Computed properties of Ca4AgAs (P2/m)

Ca4AgAs was modelled from Ba4AuAs (P2/m) by replacing Au by Ag, then replacing Ba by Ca.

How was it computed?
The geometry is from rVV10 (our DFT code, 420 eV cutoff) under symmetry constraints. Single-point runs followed with r2SCAN+SOC (VASP). Values from the hybrid HSE06+D3(BJ) (our DFT code) and r2SCAN+D3(BJ) (our DFT code) follow a separate relaxation.

Computing times, on virtual CPUs of a shared AMD EPYC server
Method | k-points | One run
rVV10 (our DFT code) | 5×8×5 | 52 s on 1 CPU
r2SCAN+D3(BJ) (our DFT code) | 5×8×5 | 46 s on 1 CPU
r2SCAN+SOC (VASP) | 5×8×5 | not given
HISS (our DFT code) | 4×7×4 | 85 s on 2 CPUs
HSE06+D3(BJ) (our DFT code) | 4×7×4 | 74 s on 2 CPUs
One run is the wall time to compute the 6-atom cell from scratch, at fixed geometry with those k-points, plus any analysis of its bands, orbitals and charges, which differs between methods.

HSE06+D3(BJ) (our DFT code): In tests on layered crystals, this functional made a layer's own lattice about 1% too small, and put the layers about 3% too close. HSE06+D3(BJ) tends to make a metal's bands too wide and its moments too large, so a GGA is often nearer to measurement. The density of states is a broadened average over interpolated bands, and can be 20% or more from the value at the Fermi level itself. The geometry comes from the rVV10 functional, which tends to make lattice constants too large, by up to about 3%.

Where are the atoms?
The crystal is monoclinic, P2/m (No. 10), with a = 7.072 Å, b = 4.280 Å, c = 7.160 Å, β = 109.2°. Its sites are As 1f (0, 1/2, 1/2); Ca 2m (0.256, 0, 0.732), 2n (0.263, 1/2, 0.260); Ag 1a (0, 0, 0).

What is known of its stability?
At 0 K, rVV10 finds no imaginary vibration at the zone centre.

What does the calculation predict?
Property | rVV10 | HSE06+D3(BJ) | r2SCAN+SOC | r2SCAN+D3(BJ)
Formation energy (eV/atom) | −0.476 | −0.454 | n/a | −0.521
Volume per atom (Å³) | 34.11 | 32.55 | n/a | 33.69
Bulk modulus (GPa) | 23 | 25 | n/a | 24
Density of states at E_F (states/eV per atom) | 0.59 | 0.33 | 0.51 | 0.51
Shear modulus (GPa) | 9 | 10 | n/a | 10
Highest phonon at Γ (cm⁻¹) | 187 | 207 | n/a | 200

It has no band gap in rVV10. It has none in HISS or HSE06+D3(BJ) either.